Relaxed structures: Nb4AgSnC2

One point defect at a time was put into Nb4AgSnC2: Ag vacancy; Ag-on-Sn antisite; Sn interstitial. The perfect cell has 32 atoms. Its lattice was held, and the atoms relaxed.

A neutral Ag vacancy in Nb4AgSnC2 (P-6m2), 32-atom cell, relaxed in r2SCAN:
{"group": "P-6m2", "cell": {"a": 6.397, "c": 14.036}, "sites": [["Ag", "3j", 0.5026, 0.0051, 0], ["C", "2h", "1/3", "2/3", 0.2436], ["C", "6n", 0.3328, 0.1664, 0.247], ["Nb", "2g", 0, 0, 0.3325], ["Nb", "2i", "2/3", "1/3", 0.1656], ["Nb", "6n", 0.0012, 0.5006, 0.3315], ["Nb", "6n", 0.1658, 0.3315, 0.165], ["Sn", "1f", "2/3", "1/3", 0.5], ["Sn", "3k", 0.1669, 0.3338, 0.5]]}

A neutral Ag vacancy in Nb4AgSnC2 (P-6m2), 32-atom cell, relaxed in PBEsol:
{"group": "P-6m2", "cell": {"a": 6.344, "c": 13.928}, "sites": [["Ag", "3j", 0.5028, 0.0056, 0], ["C", "2h", "1/3", "2/3", 0.243], ["C", "6n", 0.3326, 0.1663, 0.246], ["Nb", "2g", 0, 0, 0.3315], ["Nb", "2i", "2/3", "1/3", 0.1644], ["Nb", "6n", 0.0011, 0.5005, 0.3309], ["Nb", "6n", 0.1661, 0.3322, 0.1635], ["Sn", "1f", "2/3", "1/3", 0.5], ["Sn", "3k", 0.1668, 0.3337, 0.5]]}

A neutral Ag vacancy in Nb4AgSnC2 (P-6m2), 32-atom cell, relaxed in r2SCAN+D3(BJ):
{"group": "P-6m2", "cell": {"a": 6.364, "c": 13.96}, "sites": [["Ag", "3j", 0.5026, 0.0053, 0], ["C", "2h", "1/3", "2/3", 0.2428], ["C", "6n", 0.3327, 0.1663, 0.2466], ["Nb", "2g", 0, 0, 0.3327], ["Nb", "2i", "2/3", "1/3", 0.1647], ["Nb", "6n", 0.0015, 0.5008, 0.3316], ["Nb", "6n", 0.1654, 0.3307, 0.1638], ["Sn", "1f", "2/3", "1/3", 0.5], ["Sn", "3k", 0.1669, 0.3338, 0.5]]}

A neutral Ag-on-Sn antisite in Nb4AgSnC2 (P-6m2), 32-atom cell, relaxed in r2SCAN:
{"group": "P-6m2", "cell": {"a": 6.397, "c": 14.036}, "sites": [["Ag", "1a", 0, 0, 0], ["Ag", "1f", "2/3", "1/3", 0.5], ["Ag", "3j", 0.5003, 0.0006, 0], ["C", "2h", "1/3", "2/3", 0.2484], ["C", "6n", 0.3326, 0.1663, 0.2469], ["Nb", "2g", 0, 0, 0.3333], ["Nb", "2i", "2/3", "1/3", 0.1661], ["Nb", "6n", 0.1672, 0.3343, 0.1655], ["Nb", "6n", 0.5007, 0.0015, 0.3321], ["Sn", "3k", 0.1679, 0.3357, 0.5]]}

A neutral Ag-on-Sn antisite in Nb4AgSnC2 (P-6m2), 32-atom cell, relaxed in PBEsol:
{"group": "P-6m2", "cell": {"a": 6.344, "c": 13.928}, "sites": [["Ag", "1b", 0, 0, 0.5], ["Ag", "1c", "1/3", "2/3", 0], ["Ag", "3j", 0.333, 0.1665, 0], ["C", "2i", "2/3", "1/3", 0.2478], ["C", "6n", 0.1669, 0.3338, 0.2465], ["Nb", "2g", 0, 0, 0.1651], ["Nb", "2h", "1/3", "2/3", 0.3326], ["Nb", "6n", 0.3319, 0.166, 0.3319], ["Nb", "6n", 0.5004, 0.0009, 0.1646], ["Sn", "3k", 0.5009, 0.0018, 0.5]]}

A neutral Ag-on-Sn antisite in Nb4AgSnC2 (P-6m2), 32-atom cell, relaxed in r2SCAN+D3(BJ):
{"group": "P-6m2", "cell": {"a": 6.364, "c": 13.96}, "sites": [["Ag", "1b", 0, 0, 0.5], ["Ag", "1c", "1/3", "2/3", 0], ["Ag", "3j", 0.3328, 0.1664, 0], ["C", "2i", "2/3", "1/3", 0.248], ["C", "6n", 0.167, 0.334, 0.2466], ["Nb", "2g", 0, 0, 0.1652], ["Nb", "2h", "1/3", "2/3", 0.3334], ["Nb", "6n", 0.3319, 0.1659, 0.3323], ["Nb", "6n", 0.5005, 0.001, 0.1647], ["Sn", "3k", 0.5011, 0.0022, 0.5]]}

A neutral Sn interstitial in Nb4AgSnC2 (P-6m2), 32-atom cell, relaxed in r2SCAN:
{"group": "P-6", "cell": {"a": 6.397, "c": 14.036}, "sites": [["Ag", "1e", "2/3", "1/3", 0], ["Ag", "3j", 0.1009, 0.6671, 0], ["C", "2g", 0, 0, 0.252], ["C", "6l", 0.4966, 0.4951, 0.2515], ["Nb", "2h", "1/3", "2/3", 0.1753], ["Nb", "2i", "2/3", "1/3", 0.335], ["Nb", "6l", 0.1648, 0.3316, 0.3368], ["Nb", "6l", 0.333, 0.1615, 0.1697], ["Sn", "1a", 0, 0, 0], ["Sn", "1d", "1/3", "2/3", 0.5], ["Sn", "3k", 0.3335, 0.1688, 0.5]]}

A neutral Sn interstitial in Nb4AgSnC2 (P-6m2), 32-atom cell, relaxed in PBEsol:
{"group": "P-6", "cell": {"a": 6.344, "c": 13.928}, "sites": [["Ag", "1e", "2/3", "1/3", 0], ["Ag", "3j", 0.1007, 0.6665, 0], ["C", "2g", 0, 0, 0.2515], ["C", "6l", 0.4968, 0.4954, 0.2512], ["Nb", "2h", "1/3", "2/3", 0.1742], ["Nb", "2i", "2/3", "1/3", 0.335], ["Nb", "6l", 0.1648, 0.3317, 0.3365], ["Nb", "6l", 0.3334, 0.1616, 0.1689], ["Sn", "1a", 0, 0, 0], ["Sn", "1d", "1/3", "2/3", 0.5], ["Sn", "3k", 0.3335, 0.1684, 0.5]]}

A neutral Sn interstitial in Nb4AgSnC2 (P-6m2), 32-atom cell, relaxed in r2SCAN+D3(BJ):
{"group": "P-6", "cell": {"a": 6.364, "c": 13.96}, "sites": [["Ag", "1e", "2/3", "1/3", 0], ["Ag", "3j", 0.1008, 0.6669, 0], ["C", "2g", 0, 0, 0.2517], ["C", "6l", 0.4964, 0.4948, 0.2513], ["Nb", "2h", "1/3", "2/3", 0.1747], ["Nb", "2i", "2/3", "1/3", 0.3352], ["Nb", "6l", 0.1648, 0.3316, 0.337], ["Nb", "6l", 0.333, 0.161, 0.1689], ["Sn", "1a", 0, 0, 0], ["Sn", "1d", "1/3", "2/3", 0.5], ["Sn", "3k", 0.3336, 0.1688, 0.5]]}
